Relaxed structures: Pb3STeSe

Biaxial strain was applied to Pb3STeSe in the (100) plane. Positive strain is tensile. Indices refer to the conventional cell of the ordered crystal (C2/m). On the hexagonal axes of the simpler crystal in which Te and Se aren't told apart, (100) is of the type {0001}. The atoms and the rest of the lattice relaxed, so that the only stress is the imposed one.

Pb3STeSe (C2/m), relaxed in HSE06:
{"group": "C2/m", "cell": {"a": 22.832, "b": 4.397, "c": 7.626, "beta": 109.49}, "sites": [["Pb", "2b", 0, 0.5, 0], ["Pb", "2c", 0, 0, 0.5], ["Pb", "4i", 0.1711, 0, 0.3523], ["Pb", "4i", 0.1773, 0.5, 0.8298], ["S", "4i", 0.2464, 0.5, 0.2501], ["Se", "4i", 0.085, 0.5, 0.4201], ["Te", "4i", 0.0894, 0, 0.9212]]}

Pb3STeSe (C2/m), relaxed in r2SCAN+rVV10:
{"group": "C2/m", "cell": {"a": 22.707, "b": 4.381, "c": 7.586, "beta": 109.45}, "sites": [["Pb", "2b", 0, 0.5, 0], ["Pb", "2c", 0, 0, 0.5], ["Pb", "4i", 0.1711, 0.5, 0.853], ["Pb", "4i", 0.1778, 0, 0.3298], ["S", "4i", 0.2455, 0, 0.7493], ["Se", "4i", 0.0848, 0, 0.92], ["Te", "4i", 0.0899, 0.5, 0.4215]]}

Pb3STeSe (C2/m), relaxed in r2SCANh:
{"group": "C2/m", "cell": {"a": 22.823, "b": 4.401, "c": 7.627, "beta": 109.48}, "sites": [["Pb", "2b", 0, 0.5, 0], ["Pb", "2c", 0, 0, 0.5], ["Pb", "4i", 0.1711, 0.5, 0.8524], ["Pb", "4i", 0.1774, 0, 0.3297], ["S", "4i", 0.2463, 0, 0.7504], ["Se", "4i", 0.085, 0, 0.9203], ["Te", "4i", 0.0895, 0.5, 0.4212]]}

Pb3STeSe (C2/m), -2.4% biaxial strain in the (100) plane, relaxed in HSE06:
{"group": "C2/m", "cell": {"a": 23.282, "b": 4.292, "c": 7.443, "beta": 108.54}, "sites": [["Pb", "2b", 0, 0.5, 0], ["Pb", "2c", 0, 0, 0.5], ["Pb", "4i", 0.1699, 0, 0.3499], ["Pb", "4i", 0.178, 0.5, 0.8332], ["S", "4i", 0.2444, 0.5, 0.2446], ["Se", "4i", 0.084, 0.5, 0.4176], ["Te", "4i", 0.0897, 0, 0.9214]]}

Pb3STeSe (C2/m), -2.4% biaxial strain in the (100) plane, relaxed in PBEsol:
{"group": "C2/m", "cell": {"a": 23.052, "b": 4.245, "c": 7.352, "beta": 108.51}, "sites": [["Pb", "2b", 0, 0.5, 0], ["Pb", "2c", 0, 0, 0.5], ["Pb", "4i", 0.1707, 0, 0.3529], ["Pb", "4i", 0.178, 0.5, 0.8307], ["S", "4i", 0.2439, 0.5, 0.2456], ["Se", "4i", 0.084, 0.5, 0.4185], ["Te", "4i", 0.0902, 0, 0.9219]]}

Pb3STeSe (C2/m), -2.4% biaxial strain in the (100) plane, relaxed in r2SCAN:
{"group": "C2/m", "cell": {"a": 23.317, "b": 4.301, "c": 7.454, "beta": 108.54}, "sites": [["Pb", "2b", 0, 0.5, 0], ["Pb", "2c", 0, 0, 0.5], ["Pb", "4i", 0.1701, 0.5, 0.8508], ["Pb", "4i", 0.178, 0, 0.3323], ["S", "4i", 0.2443, 0, 0.7452], ["Se", "4i", 0.084, 0, 0.9179], ["Te", "4i", 0.0899, 0.5, 0.4215]]}

Pb3STeSe (C2/m), -2.4% biaxial strain in the (100) plane, relaxed in r2SCAN+rVV10:
{"group": "C2/m", "cell": {"a": 23.19, "b": 4.276, "c": 7.403, "beta": 108.49}, "sites": [["Pb", "2b", 0, 0.5, 0], ["Pb", "2c", 0, 0, 0.5], ["Pb", "4i", 0.1702, 0, 0.3516], ["Pb", "4i", 0.178, 0.5, 0.8314], ["S", "4i", 0.2438, 0.5, 0.2447], ["Se", "4i", 0.0838, 0.5, 0.4178], ["Te", "4i", 0.0901, 0, 0.9217]]}

Pb3STeSe (C2/m), -2.4% biaxial strain in the (100) plane, relaxed in r2SCANh:
{"group": "C2/m", "cell": {"a": 23.289, "b": 4.295, "c": 7.446, "beta": 108.52}, "sites": [["Pb", "2b", 0, 0.5, 0], ["Pb", "2c", 0, 0, 0.5], ["Pb", "4i", 0.1698, 0, 0.35], ["Pb", "4i", 0.1781, 0.5, 0.833], ["S", "4i", 0.2441, 0.5, 0.2443], ["Se", "4i", 0.0839, 0.5, 0.4175], ["Te", "4i", 0.0898, 0, 0.9215]]}

Pb3STeSe (C2/m), -1.2% biaxial strain in the (100) plane, relaxed in HSE06:
{"group": "C2/m", "cell": {"a": 23.056, "b": 4.345, "c": 7.535, "beta": 109.02}, "sites": [["Pb", "2b", 0, 0.5, 0], ["Pb", "2c", 0, 0, 0.5], ["Pb", "4i", 0.1705, 0.5, 0.851], ["Pb", "4i", 0.1777, 0, 0.3319], ["S", "4i", 0.2455, 0, 0.7472], ["Se", "4i", 0.0845, 0, 0.9189], ["Te", "4i", 0.0895, 0.5, 0.4214]]}

Pb3STeSe (C2/m), -1.2% biaxial strain in the (100) plane, relaxed in PBEsol:
{"group": "C2/m", "cell": {"a": 22.804, "b": 4.298, "c": 7.442, "beta": 108.97}, "sites": [["Pb", "2b", 0, 0.5, 0], ["Pb", "2c", 0, 0, 0.5], ["Pb", "4i", 0.171, 0, 0.3531], ["Pb", "4i", 0.178, 0.5, 0.8306], ["S", "4i", 0.2446, 0.5, 0.247], ["Se", "4i", 0.0844, 0.5, 0.4191], ["Te", "4i", 0.0901, 0, 0.9219]]}

Pb3STeSe (C2/m), -1.2% biaxial strain in the (100) plane, relaxed in r2SCAN:
{"group": "C2/m", "cell": {"a": 23.084, "b": 4.354, "c": 7.546, "beta": 109.01}, "sites": [["Pb", "2b", 0, 0.5, 0], ["Pb", "2c", 0, 0, 0.5], ["Pb", "4i", 0.1706, 0, 0.3516], ["Pb", "4i", 0.1778, 0.5, 0.8314], ["S", "4i", 0.2453, 0.5, 0.2474], ["Se", "4i", 0.0845, 0.5, 0.419], ["Te", "4i", 0.0897, 0, 0.9215]]}

Pb3STeSe (C2/m), -1.2% biaxial strain in the (100) plane, relaxed in r2SCAN+rVV10:
{"group": "C2/m", "cell": {"a": 22.948, "b": 4.328, "c": 7.494, "beta": 108.97}, "sites": [["Pb", "2b", 0, 0.5, 0], ["Pb", "2c", 0, 0, 0.5], ["Pb", "4i", 0.1707, 0, 0.3522], ["Pb", "4i", 0.1779, 0.5, 0.8309], ["S", "4i", 0.2447, 0.5, 0.247], ["Se", "4i", 0.0844, 0.5, 0.4189], ["Te", "4i", 0.0899, 0, 0.9217]]}

Pb3STeSe (C2/m), -1.2% biaxial strain in the (100) plane, relaxed in r2SCANh:
{"group": "C2/m", "cell": {"a": 23.053, "b": 4.348, "c": 7.538, "beta": 109.02}, "sites": [["Pb", "2b", 0, 0.5, 0], ["Pb", "2c", 0, 0, 0.5], ["Pb", "4i", 0.1705, 0, 0.3512], ["Pb", "4i", 0.1778, 0.5, 0.8318], ["S", "4i", 0.2453, 0.5, 0.2472], ["Se", "4i", 0.0845, 0.5, 0.4189], ["Te", "4i", 0.0896, 0, 0.9214]]}

Pb3STeSe (C2/m), +1.2% biaxial strain in the (100) plane, relaxed in HSE06:
{"group": "C2/m", "cell": {"a": 22.606, "b": 4.45, "c": 7.718, "beta": 109.91}, "sites": [["Pb", "2b", 0, 0.5, 0], ["Pb", "2c", 0, 0, 0.5], ["Pb", "4i", 0.1717, 0, 0.3537], ["Pb", "4i", 0.1768, 0.5, 0.8258], ["S", "4i", 0.2474, 0.5, 0.2546], ["Se", "4i", 0.0853, 0.5, 0.4216], ["Te", "4i", 0.0894, 0, 0.9205]]}

Pb3STeSe (C2/m), +1.2% biaxial strain in the (100) plane, relaxed in PBEsol:
{"group": "C2/m", "cell": {"a": 22.322, "b": 4.402, "c": 7.623, "beta": 109.93}, "sites": [["Pb", "2b", 0, 0.5, 0], ["Pb", "2c", 0, 0, 0.5], ["Pb", "4i", 0.1716, 0, 0.3542], ["Pb", "4i", 0.178, 0.5, 0.8289], ["S", "4i", 0.2458, 0.5, 0.2506], ["Se", "4i", 0.085, 0.5, 0.4207], ["Te", "4i", 0.0901, 0, 0.9216]]}

Pb3STeSe (C2/m), +1.2% biaxial strain in the (100) plane, relaxed in r2SCAN:
{"group": "C2/m", "cell": {"a": 22.62, "b": 4.46, "c": 7.729, "beta": 109.93}, "sites": [["Pb", "2b", 0, 0.5, 0], ["Pb", "2c", 0, 0, 0.5], ["Pb", "4i", 0.1716, 0.5, 0.8538], ["Pb", "4i", 0.1772, 0, 0.3271], ["S", "4i", 0.2471, 0, 0.7537], ["Se", "4i", 0.0853, 0, 0.9215], ["Te", "4i", 0.0896, 0.5, 0.4208]]}

Pb3STeSe (C2/m), +1.2% biaxial strain in the (100) plane, relaxed in r2SCAN+rVV10:
{"group": "C2/m", "cell": {"a": 22.465, "b": 4.434, "c": 7.676, "beta": 109.92}, "sites": [["Pb", "2b", 0, 0.5, 0], ["Pb", "2c", 0, 0, 0.5], ["Pb", "4i", 0.1715, 0.5, 0.854], ["Pb", "4i", 0.1776, 0, 0.328], ["S", "4i", 0.2463, 0, 0.7521], ["Se", "4i", 0.0851, 0, 0.9211], ["Te", "4i", 0.0899, 0.5, 0.4212]]}

Pb3STeSe (C2/m), +1.2% biaxial strain in the (100) plane, relaxed in r2SCANh:
{"group": "C2/m", "cell": {"a": 22.589, "b": 4.453, "c": 7.721, "beta": 109.93}, "sites": [["Pb", "2b", 0, 0.5, 0], ["Pb", "2c", 0, 0, 0.5], ["Pb", "4i", 0.1717, 0, 0.3538], ["Pb", "4i", 0.1768, 0.5, 0.8255], ["S", "4i", 0.2474, 0.5, 0.2551], ["Se", "4i", 0.0854, 0.5, 0.4219], ["Te", "4i", 0.0894, 0, 0.9204]]}

Pb3STeSe (C2/m), +2.4% biaxial strain in the (100) plane, relaxed in HSE06:
{"group": "C2/m", "cell": {"a": 22.377, "b": 4.503, "c": 7.809, "beta": 110.19}, "sites": [["Pb", "2b", 0, 0.5, 0], ["Pb", "2c", 0, 0, 0.5], ["Pb", "4i", 0.1725, 0.5, 0.8548], ["Pb", "4i", 0.1756, 0, 0.3175], ["S", "4i", 0.2486, 0, 0.7623], ["Se", "4i", 0.0854, 0, 0.923], ["Te", "4i", 0.0893, 0.5, 0.4188]]}

Pb3STeSe (C2/m), +2.4% biaxial strain in the (100) plane, relaxed in PBEsol:
{"group": "C2/m", "cell": {"a": 22.079, "b": 4.454, "c": 7.713, "beta": 110.4}, "sites": [["Pb", "2b", 0, 0.5, 0], ["Pb", "2c", 0, 0, 0.5], ["Pb", "4i", 0.1719, 0, 0.3553], ["Pb", "4i", 0.178, 0.5, 0.8268], ["S", "4i", 0.2463, 0.5, 0.2533], ["Se", "4i", 0.0852, 0.5, 0.4216], ["Te", "4i", 0.0902, 0, 0.9212]]}

Pb3STeSe (C2/m), +2.4% biaxial strain in the (100) plane, relaxed in r2SCAN:
{"group": "C2/m", "cell": {"a": 22.381, "b": 4.513, "c": 7.821, "beta": 110.27}, "sites": [["Pb", "2b", 0, 0.5, 0], ["Pb", "2c", 0, 0, 0.5], ["Pb", "4i", 0.1722, 0, 0.355], ["Pb", "4i", 0.1764, 0.5, 0.8201], ["S", "4i", 0.2481, 0.5, 0.2604], ["Se", "4i", 0.0855, 0.5, 0.4232], ["Te", "4i", 0.0896, 0, 0.9194]]}

Pb3STeSe (C2/m), +2.4% biaxial strain in the (100) plane, relaxed in r2SCAN+rVV10:
{"group": "C2/m", "cell": {"a": 22.219, "b": 4.486, "c": 7.767, "beta": 110.37}, "sites": [["Pb", "2b", 0, 0.5, 0], ["Pb", "2c", 0, 0, 0.5], ["Pb", "4i", 0.1718, 0.5, 0.8551], ["Pb", "4i", 0.1774, 0, 0.3246], ["S", "4i", 0.247, 0, 0.7561], ["Se", "4i", 0.0853, 0, 0.9224], ["Te", "4i", 0.0899, 0.5, 0.4205]]}

Pb3STeSe (C2/m), +2.4% biaxial strain in the (100) plane, relaxed in r2SCANh:
{"group": "C2/m", "cell": {"a": 22.351, "b": 4.506, "c": 7.813, "beta": 110.21}, "sites": [["Pb", "2b", 0, 0.5, 0], ["Pb", "2c", 0, 0, 0.5], ["Pb", "4i", 0.1725, 0.5, 0.8548], ["Pb", "4i", 0.1759, 0, 0.3173], ["S", "4i", 0.2485, 0, 0.7629], ["Se", "4i", 0.0855, 0, 0.9236], ["Te", "4i", 0.0895, 0.5, 0.4187]]}

Pb3STeSe (C2/m), +2.4% biaxial strain in the (100) plane, other dimensions held, relaxed in HSE06:
{"group": "C2/m", "cell": {"a": 22.892, "b": 4.503, "c": 7.809, "beta": 109.92}, "sites": [["Pb", "2b", 0, 0.5, 0], ["Pb", "2c", 0, 0, 0.5], ["Pb", "4i", 0.1733, 0.5, 0.854], ["Pb", "4i", 0.1739, 0, 0.3126], ["S", "4i", 0.25, 0, 0.7658], ["Se", "4i", 0.0856, 0, 0.9229], ["Te", "4i", 0.0886, 0.5, 0.4178]]}

Pb3STeSe (C2/m), +2.4% biaxial strain in the (100) plane, other dimensions held, relaxed in PBEsol:
{"group": "C2/m", "cell": {"a": 22.623, "b": 4.454, "c": 7.713, "beta": 109.88}, "sites": [["Pb", "2b", 0, 0.5, 0], ["Pb", "2c", 0, 0, 0.5], ["Pb", "4i", 0.1718, 0, 0.3541], ["Pb", "4i", 0.1773, 0.5, 0.8271], ["S", "4i", 0.247, 0.5, 0.2532], ["Se", "4i", 0.0853, 0.5, 0.4213], ["Te", "4i", 0.0896, 0, 0.921]]}

Pb3STeSe (C2/m), +2.4% biaxial strain in the (100) plane, other dimensions held, relaxed in r2SCAN:
{"group": "C2/m", "cell": {"a": 22.914, "b": 4.513, "c": 7.821, "beta": 109.91}, "sites": [["Pb", "2b", 0, 0.5, 0], ["Pb", "2c", 0, 0, 0.5], ["Pb", "4i", 0.1728, 0, 0.3542], ["Pb", "4i", 0.1751, 0.5, 0.8167], ["S", "4i", 0.2492, 0.5, 0.2626], ["Se", "4i", 0.0857, 0.5, 0.423], ["Te", "4i", 0.089, 0, 0.9186]]}

Pb3STeSe (C2/m), +2.4% biaxial strain in the (100) plane, other dimensions held, relaxed in r2SCAN+rVV10:
{"group": "C2/m", "cell": {"a": 22.767, "b": 4.486, "c": 7.767, "beta": 109.88}, "sites": [["Pb", "2b", 0, 0.5, 0], ["Pb", "2c", 0, 0, 0.5], ["Pb", "4i", 0.1719, 0.5, 0.854], ["Pb", "4i", 0.1767, 0, 0.3243], ["S", "4i", 0.2477, 0, 0.7561], ["Se", "4i", 0.0855, 0, 0.922], ["Te", "4i", 0.0894, 0.5, 0.4202]]}

Pb3STeSe (C2/m), +2.4% biaxial strain in the (100) plane, other dimensions held, relaxed in r2SCANh:
{"group": "C2/m", "cell": {"a": 22.883, "b": 4.506, "c": 7.813, "beta": 109.92}, "sites": [["Pb", "2b", 0, 0.5, 0], ["Pb", "2c", 0, 0, 0.5], ["Pb", "4i", 0.1732, 0.5, 0.8539], ["Pb", "4i", 0.1742, 0, 0.3132], ["S", "4i", 0.2497, 0, 0.7656], ["Se", "4i", 0.0857, 0, 0.9233], ["Te", "4i", 0.0888, 0.5, 0.4178]]}
